Relaxed structures from a DFT study of interstitial Co in AlF3 (R-3c)

They can include metastable forms and reference structures, such as a clean host or a free molecule. Learned potentials proposed many of the starting structures, and made any amorphous part.

A periodic cell (Al16CoF48, charge +4, atomic moments summing to 4.9 μB), relaxed in r2SCAN:
65
Lattice="-4.884 -8.4593 0 -9.768 0 0 -4.884 -2.8198 -8.323" pbc="T T T"
Al -9.687 -11.163 -8.261
Al -17.03 -7.174 -8.267
Al -12.207 -7.048 -8.289
Al -7.323 -4.229 -8.26
Al -9.905 -2.808 -8.263
F -6.781 -5.654 -7.393
F -8.826 -3.985 -7.393
F -6.362 -3.047 -7.391
F -9.267 -9.812 -7.251
F -16.061 -8.206 -7.259
F -11.174 -8.126 -7.288
F -13.64 -7.399 -7.265
F -11.785 -5.619 -7.284
F -14.176 -9.923 -7.247
F -8.733 -7.318 -7.25
F -13.711 -3.907 -7.247
F -11.28 -3.12 -7.248
Al -14.638 -8.463 -6.222
Al -9.765 -8.447 -6.224
Al -12.215 -4.235 -6.223
F -10.817 -9.566 -5.178
F -15.641 -9.523 -5.177
F -8.354 -8.776 -5.166
F -10.283 -7.107 -5.157
F -15.088 -6.993 -5.175
F -13.118 -5.353 -5.155
F -10.716 -4.582 -5.179
F -12.641 -2.844 -5.17
F -13.227 -8.697 -5.147
F -8.309 -5.468 -5.117
F -5.758 -4.474 -5.114
F -7.89 -2.76 -5.112
Co -7.325 -4.237 -4.27
Al -17.093 -9.869 -4.18
Al -12.242 -9.679 -4.11
Al -9.916 -5.768 -4.117
Al -14.463 -5.703 -4.115
F -6.438 -5.745 -3.198
F -9.084 -4.239 -3.207
F -6.442 -2.695 -3.208
F -6.9 -8.42 -3.13
F -11.165 -2.501 -3.134
F -3.903 -1.768 -3.13
F -11.689 -8.433 -3.034
F -13.668 -6.805 -3.032
F -8.818 -6.74 -3.02
F -11.275 -5.909 -3.042
F -4.401 -4.265 -3.022
F -8.755 -1.687 -3.024
Al -7.315 -7.069 -2.053
Al -9.791 -2.82 -2.056
Al -4.873 -2.799 -2.057
Al -12.209 -7.049 -1.991
F -5.805 -7.353 -1.12
F -10.787 -3.987 -1.123
F -5.379 -1.353 -1.118
F -8.134 -8.412 -0.953
F -13.173 -8.206 -1.003
F -10.725 -7.309 -1.004
F -7.731 -5.683 -1.019
F -12.726 -5.635 -1.003
F -5.869 -3.851 -1.028
F -8.386 -3.156 -1.02
F -3.301 -2.838 -0.946
F -10.542 -1.441 -0.95

A periodic cell (Al16CoF48, charge -1, atomic moments summing to 2 μB), relaxed in r2SCAN:
65
Lattice="-4.884 -8.4593 0 -9.768 0 0 -4.884 -2.8198 -8.323" pbc="T T T"
F -11.036 -7.944 -7.472
F -11.78 -5.575 -7.411
F -8.686 -3.882 -7.351
F -14.156 -9.85 -7.345
F -9.229 -9.789 -7.335
F -16.062 -8.128 -7.308
F -13.595 -7.341 -7.294
F -13.601 -3.831 -7.345
F -11.131 -3.121 -7.294
F -6.241 -3.094 -7.284
F -6.749 -5.651 -7.226
F -8.514 -7.389 -7.076
Al -14.631 -8.409 -6.329
Al -9.666 -8.414 -6.278
Al -12.194 -4.214 -6.31
Al -7.255 -4.211 -6.29
F -10.802 -9.48 -5.431
F -15.618 -9.498 -5.336
F -13.167 -8.727 -5.314
F -13.19 -5.308 -5.274
F -8.288 -5.343 -5.34
F -10.716 -4.59 -5.296
F -12.678 -2.849 -5.272
F -7.767 -2.785 -5.256
F -10.182 -7.051 -5.235
F -15.049 -7.021 -5.238
F -5.858 -4.51 -5.193
F -8.368 -8.907 -5.081
Al -12.107 -9.739 -4.262
Al -9.663 -5.686 -4.21
Al -14.618 -5.628 -4.197
Co -10.017 -2.688 -4.073
Al -12.107 -1.534 -4.052
F -6.13 -2.342 -3.354
F -9.028 -4.359 -3.28
F -11.618 -8.32 -3.24
F -8.711 -6.812 -3.191
F -13.575 -6.692 -3.187
F -6.29 -5.978 -3.164
F -11.123 -5.9 -3.169
F -8.527 -1.529 -3.182
F -6.825 -8.453 -3.116
F -4.435 -4.241 -3.139
F -3.752 -1.847 -2.981
Al -12.131 -6.979 -2.134
Al -7.288 -7.047 -2.11
Al -4.949 -2.835 -2.102
Al -10.261 -2.798 -1.806
F -6.3 -3.787 -1.427
F -2.166 -2.621 -1.181
F -8.281 -8.139 -1.079
F -13.126 -8.037 -1.085
F -10.711 -7.34 -1.082
F -7.812 -5.669 -1.06
F -12.644 -5.599 -1.098
F -5.332 -1.367 -1.093
F -10.096 -1.178 -1.09
F -5.854 -7.258 -1.029
F -10.572 -4.376 -1.01
F -8.586 -3.086 -0.996
F -4.1 -3.511 -0.716
Al -9.721 -8.439 -0.056
Al -7.413 -4.164 -0.126
Al -2.431 -4.144 -0.084
Al -14.572 -8.338 -0.031

A periodic cell (Al16CoF48, charge -2, atomic moments summing to 1.1 μB), relaxed in r2SCAN:
65
Lattice="-4.884 -8.4593 0 -9.768 0 0 -4.884 -2.8198 -8.323" pbc="T T T"
Al -19.329 -11.204 -8.255
Al -12.165 -6.961 -8.321
Al -16.977 -7.12 -8.232
F -9.824 -9.434 -7.656
F -11.735 -5.447 -7.475
F -13.858 -9.9 -7.37
F -13.635 -7.249 -7.36
F -8.542 -3.894 -7.393
Co -16.646 -9.092 -7.273
F -6.751 -5.58 -7.293
F -13.768 -4.237 -7.261
F -6.163 -3.07 -7.253
F -17.838 -10.698 -7.22
F -8.933 -7.053 -7.225
F -10.877 -3.202 -7.184
F -11.323 -7.757 -6.99
Al -14.717 -8.41 -6.398
Al -9.773 -8.311 -6.294
Al -7.188 -4.194 -6.281
Al -12.205 -4.144 -6.328
F -8.32 -8.954 -5.358
F -10.739 -9.5 -5.28
F -13.194 -8.757 -5.256
F -10.734 -4.692 -5.311
F -15.036 -6.989 -5.224
F -13.107 -5.313 -5.224
F -8.244 -5.231 -5.218
F -5.799 -4.498 -5.185
F -7.673 -2.799 -5.225
F -15.477 -9.673 -4.972
F -9.983 -7.112 -4.981
F -12.491 -2.949 -5.009
Al -17.025 -9.86 -4.164
Al -12.174 -9.81 -4.226
Al -14.55 -5.621 -4.213
Al -9.687 -5.556 -4.18
F -6.996 -8.306 -3.321
F -13.561 -6.762 -3.266
F -9.383 -4.057 -3.266
F -11.674 -8.411 -3.2
F -4.386 -4.195 -3.161
F -11.105 -5.936 -3.137
F -6.197 -5.907 -3.113
F -6.239 -2.423 -3.143
F -8.68 -1.685 -3.123
F -3.84 -1.692 -3.142
F -8.648 -6.434 -3.007
F -11.227 -2.334 -2.936
Al -12.16 -7.011 -2.158
Al -7.205 -7.001 -2.107
Al -4.787 -2.805 -2.077
Al -9.728 -2.747 -2.07
F -12.753 -5.577 -1.336
F -13.164 -8.157 -1.214
F -8.266 -8.116 -1.182
F -5.8 -7.587 -1.246
F -8.232 -3.215 -1.194
F -10.688 -3.874 -1.085
F -5.21 -1.379 -1.051
F -10.745 -7.408 -1.047
F -5.814 -3.869 -1.048
F -3.362 -3.136 -1.049
F -10.043 -1.397 -0.982
F -7.496 -5.679 -0.916
Al -9.597 -8.421 -0.021

A periodic cell (Al16CoF48, charge -3, atomic moments summing to 1.8 μB), relaxed in r2SCAN:
65
Lattice="-4.884 -8.4593 0 -9.768 0 0 -4.884 -2.8198 -8.323" pbc="T T T"
Al -14.717 -11.156 -8.294
Co -13.175 -9.651 -7.892
F -16.229 -8.119 -7.382
F -8.878 -7.464 -7.404
F -6.364 -3.464 -7.369
F -11.261 -7.962 -7.331
F -13.713 -6.956 -7.277
F -7.079 -5.746 -7.304
F -11.723 -5.514 -7.309
F -13.678 -3.894 -7.299
F -11.293 -3.113 -7.262
F -9.572 -9.933 -7.22
F -8.95 -4.062 -7.188
Al -14.677 -8.515 -6.424
F -12.026 -10.009 -6.296
Al -9.861 -8.438 -6.259
Al -7.477 -4.341 -6.245
Al -12.25 -4.215 -6.216
F -8.317 -8.761 -5.362
F -15.718 -9.567 -5.264
F -15.219 -7.048 -5.312
F -10.273 -6.96 -5.322
F -5.954 -4.594 -5.309
F -8.37 -5.5 -5.157
F -13.288 -5.289 -5.207
F -12.719 -2.809 -5.239
F -10.824 -4.556 -5.143
F -13.368 -8.564 -5.039
F -7.934 -3.157 -4.989
F -10.58 -9.256 -4.858
Al -12.291 -9.881 -4.438
Al -7.364 -9.833 -4.246
Al -5.067 -5.689 -4.195
Al -9.802 -5.731 -4.111
F -6.974 -8.398 -3.301
F -8.861 -1.796 -3.294
F -3.957 -1.77 -3.292
F -13.776 -6.715 -3.156
F -11.325 -6.048 -3.199
F -6.428 -5.918 -3.187
F -4.568 -4.202 -3.211
F -11.258 -2.499 -3.205
F -6.393 -2.446 -3.234
F -11.989 -8.54 -3.084
F -8.954 -6.916 -3.077
F -9.424 -4.318 -3.077
Al -9.804 -2.805 -2.179
Al -4.97 -2.758 -2.18
Al -12.361 -7.102 -2.147
Al -7.761 -7.794 -1.726
F -2.758 -1.02 -1.322
F -12.733 -5.63 -1.163
F -11.022 -7.423 -1.077
F -10.845 -3.828 -1.088
F -5.971 -3.769 -1.09
F -3.581 -3.266 -1.148
F -8.334 -2.949 -1.146
F -10.128 -1.406 -1.144
F -5.349 -1.35 -1.116
F -13.37 -8.058 -1.005
F -6.011 -7.465 -1.038
F -7.904 -5.335 -1.028
Al -2.544 -4.255 -0.098
Al -7.411 -4.027 -0.039
Al -0.12 -0.059 -0.008

A periodic cell (Al16CoF48, charge -1, atomic moments summing to 2 μB), relaxed in r2SCAN:
65
Lattice="-4.884 -8.4593 0 -9.768 0 0 -4.884 -2.8198 -8.323" pbc="T T T"
Al -19.341 -11.227 -8.262
Al -16.945 -7.019 -8.252
F -9.805 -9.446 -7.646
F -11.727 -5.446 -7.48
F -13.97 -9.857 -7.36
F -13.641 -7.229 -7.381
F -8.525 -3.888 -7.385
Co -16.65 -9.126 -7.296
F -6.728 -5.574 -7.271
F -13.776 -4.25 -7.265
F -17.822 -10.724 -7.231
F -8.817 -7.168 -7.242
F -10.862 -3.202 -7.169
F -6.164 -3.067 -7.239
F -11.322 -7.753 -7.018
Al -14.644 -8.348 -6.383
Al -9.816 -8.323 -6.286
Al -12.212 -4.156 -6.325
Al -7.183 -4.179 -6.251
F -8.344 -8.948 -5.39
F -10.759 -9.5 -5.276
F -13.216 -8.751 -5.256
F -10.75 -4.684 -5.287
F -15.616 -9.62 -5.209
F -15.025 -6.995 -5.211
F -13.114 -5.331 -5.223
F -8.247 -5.233 -5.221
F -5.795 -4.488 -5.164
F -7.691 -2.786 -5.222
F -10.006 -7.092 -5.012
F -12.525 -2.951 -5.014
Al -17.065 -9.859 -4.183
Al -12.175 -9.814 -4.215
Al -14.545 -5.607 -4.193
Al -9.695 -5.556 -4.17
F -6.984 -8.318 -3.341
F -9.369 -4.065 -3.254
F -11.674 -8.407 -3.205
F -13.552 -6.702 -3.19
F -8.702 -1.66 -3.151
F -11.11 -5.927 -3.086
F -6.198 -5.908 -3.116
F -4.359 -4.196 -3.135
F -6.246 -2.427 -3.14
F -3.844 -1.686 -3.137
F -8.656 -6.463 -3.019
F -11.18 -2.311 -3.025
Al -12.145 -7.039 -2.136
Al -7.204 -7.005 -2.113
Al -4.793 -2.804 -2.084
Al -9.717 -2.734 -2.094
F -13.162 -8.187 -1.215
F -8.259 -8.11 -1.162
F -5.798 -7.585 -1.243
F -8.227 -3.194 -1.209
F -12.671 -5.671 -1.096
F -10.695 -3.863 -1.099
F -3.345 -3.15 -1.051
F -10.742 -7.427 -1.013
F -5.795 -3.877 -1.048
F -10.07 -1.409 -0.99
F -5.202 -1.395 -1.044
F -7.508 -5.672 -0.925
Al -9.584 -8.454 -0.02
Al -7.273 -4.125 -0.029

A periodic cell (Al38CoF114, charge +3, atomic moments summing to 3.9 μB), relaxed in r2SCAN:
153
Lattice="0 0 -12.4844 7.326 9.8692 4.1615 12.21 -1.4099 -4.1615" pbc="T T T"
F 12.616 0.055 -15.641
Al 12.166 1.364 -14.527
F 13.654 1.094 -13.577
F 11.785 2.83 -13.558
F 6.318 0.284 -13.512
F 11.19 0.327 -13.488
F 8.75 1.076 -13.495
F 16.106 5.303 -13.488
Al 4.9 -0.024 -12.455
Al 9.753 -0.004 -12.456
Al 12.211 4.233 -12.508
F 3.439 -0.357 -11.471
F 13.206 3.141 -11.471
F 8.309 3.154 -11.49
F 5.869 3.9 -11.452
F 10.769 3.916 -11.472
F 12.658 5.64 -11.471
F 15.661 7.396 -11.464
F 18.097 8.16 -11.457
F 10.776 -1.079 -11.443
F 8.337 -0.294 -11.404
F 5.326 1.397 -11.423
F 10.23 1.432 -11.387
F 3.44 3.112 -11.384
F 15.626 3.918 -11.388
Al 14.646 2.747 -10.463
Al 9.707 2.867 -10.462
Al 12.28 7.084 -10.462
Al 4.925 2.805 -10.368
Al 17.108 7.072 -10.427
F 1.985 0.012 -9.401
F 11.743 0.024 -9.404
F 3.903 1.723 -9.355
F 13.613 1.672 -9.433
F 6.367 2.515 -9.35
F 9.292 4.3 -9.435
F 16.09 5.934 -9.403
F 8.798 6.743 -9.403
F 13.728 6.727 -9.434
F 6.91 0.046 -9.341
F 8.833 1.822 -9.313
F 11.346 2.828 -9.308
F 4.466 4.224 -9.334
F 13.86 4.186 -9.309
F 11.426 5.684 -9.309
F 6.343 5.973 -9.344
F 11.811 8.364 -9.315
F 16.652 8.446 -9.345
Al 2.451 1.383 -8.351
Al 12.277 1.271 -8.296
Al 7.343 1.44 -8.294
Al 12.211 4.233 -8.321
Al 4.9 5.633 -8.294
Al 9.614 5.657 -8.297
Al 14.743 5.771 -8.296
F 12.717 2.807 -7.414
F 10.722 4.507 -7.415
F 13.193 5.385 -7.414
F 3.46 0.316 -7.291
F 8.362 0.342 -7.308
F 1.016 1.074 -7.302
F 5.9 1.096 -7.263
F 10.804 1.094 -7.315
F 2.887 2.802 -7.328
F 15.633 4.584 -7.315
F 10.196 7.021 -7.315
F 5.319 7.055 -7.28
F 8.309 8.796 -7.304
F 13.251 0.281 -7.246
F 7.762 2.834 -7.239
F 5.858 4.552 -7.242
F 8.269 5.308 -7.246
F 15.113 7.11 -7.246
F 13.224 8.785 -7.24
Al 9.775 -0.034 -6.279
Al 9.733 8.477 -6.28
Al 4.88 0.046 -6.207
Al 7.278 4.214 -6.197
Al 14.661 8.515 -6.197
F 6.329 -0.298 -5.195
F 11.208 -0.32 -5.237
F 4.412 1.442 -5.19
F 9.295 1.355 -5.218
F 14.256 1.419 -5.164
F 6.279 3.146 -5.179
F 3.779 3.923 -5.153
F 8.75 3.87 -5.162
F 6.899 5.63 -5.172
F 16.655 5.642 -5.237
F 8.77 7.378 -5.236
F 13.628 7.413 -5.161
F 18.531 7.383 -5.219
F 6.324 8.132 -5.219
F 16.077 8.136 -5.172
F 11.175 8.201 -5.219
F 11.168 3.042 -5.136
F 13.769 3.93 -5.136
F 11.702 5.737 -5.141
Al 12.196 -1.403 -4.184
Al 9.639 2.702 -4.157
Al 14.823 2.772 -4.157
Co 12.212 4.233 -4.214
Al 17.099 7.038 -4.184
Al 7.338 7.064 -4.184
Al 12.169 7.226 -4.16
Al 4.853 2.824 -4.133
F 13.107 2.649 -3.205
F 10.393 4.25 -3.205
F 13.132 5.794 -3.205
F 8.39 5.971 -3.157
F 15.626 6.672 -3.157
F 2.901 -0.018 -3.08
F 7.768 0.022 -3.129
F 5.872 1.745 -3.101
F 10.72 1.743 -3.077
F 3.437 2.489 -3.08
F 8.301 2.52 -3.061
F 15.115 4.186 -3.075
F 5.295 4.255 -3.146
F 5.904 6.74 -3.142
F 10.799 6.769 -3.078
F 17.535 8.441 -3.142
F 7.785 8.451 -3.133
F 12.681 8.474 -3.06
Al 4.915 5.667 -2.117
Al 7.337 9.852 -2.104
Al 2.484 1.381 -2.035
Al 7.292 1.387 -2.045
Al 14.719 5.627 -2.042
Al 9.749 5.707 -2.043
F 3.953 4.557 -1.055
F 8.772 4.552 -1.092
F 13.641 4.565 -1.071
F 6.342 5.33 -1.077
F 11.21 5.305 -1.073
F 14.207 7.052 -1.093
F 16.095 8.768 -1.076
F 1.448 0.345 -1.01
F 3.909 1.05 -1.017
F 6.866 2.814 -1.033
F 9.339 7.07 -1.004
F 11.207 8.81 -1.01
F 8.754 9.56 -1.021
Al 7.298 4.241 -0.028
Al 9.77 8.481 0.029
Al 14.675 8.484 -0.029
F 7.747 5.639 1.022
F 5.867 7.367 1.028
F 8.328 8.131 1.041
F 13.228 8.152 0.994
F 10.776 7.348 1.097
Al 7.304 7.055 2.057
F 6.894 8.464 3.103

A periodic cell (Al38CoF114, charge +1, atomic moments summing to 2 μB), relaxed in r2SCAN:
153
Lattice="0 0 -12.4844 7.326 9.8692 4.1615 12.21 -1.4099 -4.1615" pbc="T T T"
F 12.623 -0.001 -15.604
Al 12.2 1.358 -14.529
F 6.308 0.328 -13.507
F 11.186 0.324 -13.515
F 8.752 1.067 -13.518
F 13.64 1.062 -13.516
F 11.805 2.816 -13.537
F 16.106 5.296 -13.517
Al 4.875 -0.002 -12.471
Al 9.752 -0.009 -12.47
Al 12.21 4.23 -12.466
F 10.778 3.88 -11.45
F 10.772 -1.077 -11.44
F 3.435 -0.332 -11.446
F 8.324 -0.335 -11.437
F 5.313 1.401 -11.426
F 10.186 1.406 -11.441
F 3.472 3.143 -11.428
F 8.334 3.159 -11.437
F 13.23 3.165 -11.45
F 5.89 3.888 -11.431
F 15.669 3.89 -11.441
F 12.623 5.646 -11.45
F 15.664 7.388 -11.442
F 18.099 8.129 -11.449
Al 4.906 2.806 -10.377
Al 9.763 2.815 -10.398
Al 14.66 2.819 -10.399
Al 12.209 7.057 -10.398
Al 17.099 7.054 -10.408
F 2.011 0.006 -9.363
F 6.899 -0.005 -9.351
F 11.78 -0.011 -9.365
F 8.76 1.745 -9.355
F 13.639 1.749 -9.366
F 11.2 2.477 -9.359
F 4.469 4.226 -9.356
F 9.347 4.234 -9.366
F 14.235 4.232 -9.36
F 6.324 5.976 -9.357
F 11.198 5.983 -9.358
F 16.1 5.979 -9.364
F 8.753 6.724 -9.364
F 13.646 6.709 -9.366
F 11.783 8.461 -9.356
F 16.666 8.456 -9.357
F 3.88 1.745 -9.347
F 6.331 2.48 -9.346
Al 2.448 1.404 -8.309
Al 7.333 1.404 -8.309
Al 12.208 1.389 -8.337
Al 4.901 5.631 -8.309
Al 14.673 5.649 -8.337
Al 9.751 5.653 -8.336
F 3.456 0.338 -7.269
F 8.339 0.322 -7.285
F 13.225 0.344 -7.281
F 1.009 1.071 -7.28
F 5.899 1.082 -7.265
F 10.781 1.067 -7.278
F 2.865 2.819 -7.276
F 7.761 2.813 -7.267
F 12.637 2.81 -7.287
F 5.897 4.557 -7.275
F 10.767 4.57 -7.286
F 15.664 4.575 -7.277
F 8.337 5.296 -7.281
F 13.226 5.31 -7.289
F 5.316 7.047 -7.278
F 10.186 7.05 -7.277
F 15.069 7.052 -7.28
F 8.321 8.798 -7.291
F 13.208 8.792 -7.266
Al 9.768 -0.024 -6.255
Al 12.211 4.231 -6.332
Al 9.747 8.473 -6.255
Al 4.886 0.027 -6.215
Al 7.323 4.227 -6.241
Al 14.652 8.465 -6.241
F 6.318 -0.331 -5.187
F 11.195 -0.333 -5.204
F 4.455 1.424 -5.184
F 9.326 1.386 -5.207
F 14.236 1.418 -5.192
F 6.324 3.159 -5.188
F 11.185 3.157 -5.201
F 3.878 3.895 -5.194
F 8.762 3.882 -5.192
F 13.654 3.879 -5.204
F 6.916 5.64 -5.2
F 16.671 5.633 -5.204
F 11.794 5.657 -5.203
F 8.766 7.392 -5.204
F 13.633 7.392 -5.191
F 18.53 7.378 -5.21
F 6.325 8.13 -5.21
F 16.079 8.111 -5.2
F 11.19 8.152 -5.206
Al 9.692 2.762 -4.167
Al 14.741 2.783 -4.167
Al 17.103 7.044 -4.173
Al 7.328 7.061 -4.173
Al 12.198 7.146 -4.167
Al 4.886 2.83 -4.147
Co 12.21 4.231 -3.575
F 2.874 0.009 -3.113
F 7.749 0.005 -3.108
F 5.883 1.749 -3.103
F 10.787 1.764 -3.126
F 13.259 2.449 -3.099
F 3.452 2.495 -3.105
F 8.31 2.473 -3.107
F 5.32 4.242 -3.122
F 10.143 4.211 -3.098
F 15.056 4.231 -3.127
F 8.34 5.988 -3.119
F 13.228 6.03 -3.098
F 5.901 6.725 -3.129
F 10.787 6.695 -3.127
F 15.668 6.703 -3.121
F 17.525 8.447 -3.129
F 7.759 8.46 -3.126
F 12.637 8.486 -3.106
Al 2.446 1.409 -2.079
Al 7.303 1.399 -2.054
Al 4.906 5.653 -2.093
Al 7.328 9.864 -2.085
Al 9.728 5.674 -2.044
Al 14.702 5.658 -2.045
F 13.638 4.587 -1.052
F 11.189 5.288 -1.053
F 1.427 0.351 -1.039
F 3.871 1.079 -1.027
F 6.897 2.818 -1.025
F 3.907 4.565 -1.044
F 8.751 4.576 -1.031
F 6.325 5.306 -1.039
F 9.341 7.071 -1.031
F 14.24 7.053 -1.033
F 11.201 8.807 -1.033
F 16.085 8.789 -1.039
F 8.758 9.538 -1.034
Al 7.317 4.228 0.014
Al 9.769 8.479 0.014
Al 14.656 8.469 0.014
Al 19.526 8.456 -0.012
F 7.749 5.641 1.043
F 5.891 7.381 1.035
F 10.777 7.396 1.044
F 8.334 8.129 1.045
F 13.222 8.122 1.046
Al 7.321 7.052 2.077
F 6.892 8.463 3.112

A periodic cell (Al38CoF114, charge -1, atomic moments summing to 2 μB), relaxed in r2SCAN:
153
Lattice="0 0 -12.4844 7.326 9.8692 4.1615 12.21 -1.4099 -4.1615" pbc="T T T"
F 12.655 0.061 -15.655
Al 12.211 1.454 -14.603
F 6.273 0.267 -13.729
F 11.21 0.335 -13.613
F 8.716 1.027 -13.491
F 13.622 1.097 -13.545
F 11.795 2.842 -13.534
Al 9.853 -0.018 -12.499
Al 12.223 4.27 -12.509
Al 5.016 0.032 -12.42
F 4.768 1.783 -11.741
F 10.899 -1.118 -11.544
F 10.354 1.367 -11.489
F 13.232 3.21 -11.461
F 10.809 3.959 -11.468
F 12.643 5.691 -11.483
F 15.678 7.416 -11.451
F 8.565 -0.483 -11.365
F 3.527 -0.318 -11.415
F 6.539 0.546 -11.415
Co 7.694 2.139 -11.435
F 15.661 3.959 -11.422
F 5.75 4.083 -11.402
F 18.136 8.152 -11.437
F 3.235 3.446 -11.212
Al 9.704 2.891 -10.521
Al 4.764 2.939 -10.43
Al 14.649 2.852 -10.417
Al 12.228 7.087 -10.397
Al 17.108 7.075 -10.409
F 6.25 2.375 -9.483
F 2.019 0.024 -9.377
F 11.797 -0.002 -9.377
F 3.845 1.784 -9.379
F 13.614 1.778 -9.405
F 11.136 2.482 -9.411
F 9.354 4.261 -9.357
F 6.314 6.016 -9.365
F 11.21 5.991 -9.384
F 16.112 5.977 -9.383
F 13.682 6.693 -9.408
F 8.759 6.757 -9.364
F 11.81 8.453 -9.352
F 16.691 8.467 -9.384
F 8.736 1.644 -9.337
F 14.245 4.232 -9.345
F 6.903 -0.137 -9.195
F 4.476 4.232 -9.237
Al 12.174 1.442 -8.368
Al 2.437 1.438 -8.341
Al 7.292 1.382 -8.32
Al 4.885 5.69 -8.314
Al 9.77 5.673 -8.349
Al 14.677 5.651 -8.324
F 7.681 2.867 -7.364
F 3.446 0.364 -7.3
F 13.227 0.428 -7.285
F 1.037 1.095 -7.28
F 5.857 1.119 -7.279
F 10.765 1.089 -7.299
F 2.856 2.863 -7.31
F 12.584 2.867 -7.349
F 10.763 4.613 -7.288
F 15.694 4.58 -7.274
F 5.888 4.651 -7.252
F 8.338 5.334 -7.292
F 13.223 5.323 -7.305
F 15.122 7.034 -7.297
F 5.32 7.107 -7.312
F 10.193 7.076 -7.3
F 13.074 8.381 -7.301
F 8.374 8.854 -7.309
F 8.301 0.392 -7.201
Al 0.027 -0.001 -6.256
Al 4.871 0.016 -6.252
Al 9.766 0.017 -6.252
Al 7.327 4.256 -6.269
Al 12.193 4.261 -6.281
Al 9.8 8.493 -6.264
Al 14.587 8.467 -6.294
F 13.636 3.886 -5.29
F 6.315 -0.326 -5.221
F 11.194 -0.322 -5.217
F 4.436 1.426 -5.223
F 9.357 1.417 -5.194
F 6.305 3.185 -5.243
F 11.191 3.176 -5.236
F 3.869 3.901 -5.225
F 8.751 3.875 -5.244
F 11.784 5.643 -5.202
F 16.711 5.617 -5.174
F 6.927 5.652 -5.199
F 13.663 7.332 -5.172
F 8.763 7.421 -5.233
F 18.523 7.407 -5.226
F 6.328 8.126 -5.207
F 11.202 8.136 -5.197
F 16.049 8.068 -5.21
Al 12.225 -1.37 -4.176
Al 4.88 2.836 -4.188
Al 9.769 2.84 -4.179
Al 14.611 2.886 -4.185
Al 7.347 7.065 -4.169
Al 12.21 7.066 -4.171
Al 17.082 7.071 -4.181
F 2.823 0.044 -3.211
F 7.809 0.033 -3.187
F 5.918 1.749 -3.226
F 13.118 2.572 -3.193
F 10.197 4.256 -3.162
F 15.007 4.368 -3.235
F 17.506 8.504 -3.161
F 10.756 1.77 -3.13
F 3.463 2.512 -3.132
F 8.348 2.506 -3.119
F 5.314 4.237 -3.141
F 8.352 5.987 -3.147
F 13.176 6.025 -3.076
F 5.925 6.712 -3.11
F 10.762 6.739 -3.141
F 15.667 6.763 -3.097
F 7.803 8.45 -3.122
F 12.621 8.487 -3.133
Al 2.463 1.416 -2.1
Al 7.311 1.407 -2.137
Al 4.921 5.627 -2.059
Al 9.771 5.653 -2.098
Al 14.644 5.684 -2.096
F 3.875 0.919 -1.176
F 1.407 0.358 -1.092
F 6.804 2.779 -1.106
F 8.77 4.591 -1.073
F 13.661 4.579 -1.064
F 11.223 5.325 -1.086
F 16.079 5.296 -1.073
F 11.201 8.802 -1.062
F 16.097 8.789 -1.06
F 8.767 9.525 -1.068
F 2.096 2.803 -0.988
F 3.879 4.569 -1.026
F 6.353 5.264 -1.039
F 9.351 7.057 -1.044
F 14.232 7.063 -1.027
Al 9.77 8.466 -0.012
Al 14.663 8.482 -0.014
Al 7.393 4.227 0.086
F 7.772 5.717 1.033
F 5.894 7.444 1.047
F 10.788 7.425 1.036
F 8.336 8.161 1.036
F 13.24 8.152 1.028
Al 7.325 7.091 2.078
F 6.9 8.488 3.13
